Relaxed structures: AlGaN2

In AlGaN2, one Al atom in 12 (site 3 of 3) was replaced by Si or Sc. All runs used one cell of 48 atoms, in which the atoms and the lattice relaxed.

Si substituting for Al (site 3 of 3) in AlGaN2 (P3m1), 1 in 12, relaxed in PBEsol:
{"group": "P3m1", "cell": {"a": 6.296, "c": 15.309}, "sites": [["Al", "1b", "1/3", "2/3", 0.4986], ["Al", "1b", "1/3", "2/3", 0.8319], ["Al", "3d", 0.0026, 0.5013, 0.3352], ["Al", "3d", 0.3308, 0.1654, 0.5], ["Al", "3d", 0.3337, 0.1668, 0.832], ["Ga", "1a", 0, 0, 0.6662], ["Ga", "1a", 0, 0, 0.9976], ["Ga", "1b", "1/3", "2/3", 0.1675], ["Ga", "3d", 0.3347, 0.1674, 0.1689], ["Ga", "3d", 0.5, 0.0001, 0.6647], ["Ga", "3d", 0.5001, 0.0002, 0.998], ["N", "1a", 0, 0, 0.22], ["N", "1a", 0, 0, 0.5375], ["N", "1a", 0, 0, 0.8692], ["N", "1b", "1/3", "2/3", 0.0403], ["N", "1b", "1/3", "2/3", 0.3745], ["N", "1b", "1/3", "2/3", 0.707], ["N", "3d", 0.0001, 0.5001, 0.2128], ["N", "3d", 0.3147, 0.1573, 0.3733], ["N", "3d", 0.3321, 0.1661, 0.0419], ["N", "3d", 0.334, 0.167, 0.7073], ["N", "3d", 0.5001, 0.0001, 0.8693], ["N", "3d", 0.5004, 0.0008, 0.5345], ["Si", "1a", 0, 0, 0.336]]}

Sc substituting for Al (site 3 of 3) in AlGaN2 (P3m1), 1 in 12, relaxed in PBEsol:
{"group": "P3m1", "cell": {"a": 6.328, "c": 15.322}, "sites": [["Al", "1b", "1/3", "2/3", 0.4997], ["Al", "1b", "1/3", "2/3", 0.8321], ["Al", "3d", 0.3326, 0.1663, 0.8322], ["Al", "3d", 0.3377, 0.1688, 0.5007], ["Al", "3d", 0.5011, 0.0022, 0.3368], ["Ga", "1a", 0, 0, 0.6644], ["Ga", "1a", 0, 0, 0.9985], ["Ga", "1b", "1/3", "2/3", 0.1688], ["Ga", "3d", 0.0005, 0.5003, 0.997], ["Ga", "3d", 0.0007, 0.5004, 0.666], ["Ga", "3d", 0.3364, 0.1682, 0.1665], ["N", "1a", 0, 0, 0.2023], ["N", "1a", 0, 0, 0.535], ["N", "1a", 0, 0, 0.8699], ["N", "1b", "1/3", "2/3", 0.0403], ["N", "1b", "1/3", "2/3", 0.3747], ["N", "1b", "1/3", "2/3", 0.7086], ["N", "3d", 0.0002, 0.5001, 0.869], ["N", "3d", 0.0014, 0.5007, 0.5384], ["N", "3d", 0.3325, 0.1663, 0.708], ["N", "3d", 0.3352, 0.1676, 0.0389], ["N", "3d", 0.3521, 0.1761, 0.3779], ["N", "3d", 0.5001, 0.0002, 0.2118], ["Sc", "1a", 0, 0, 0.3366]]}
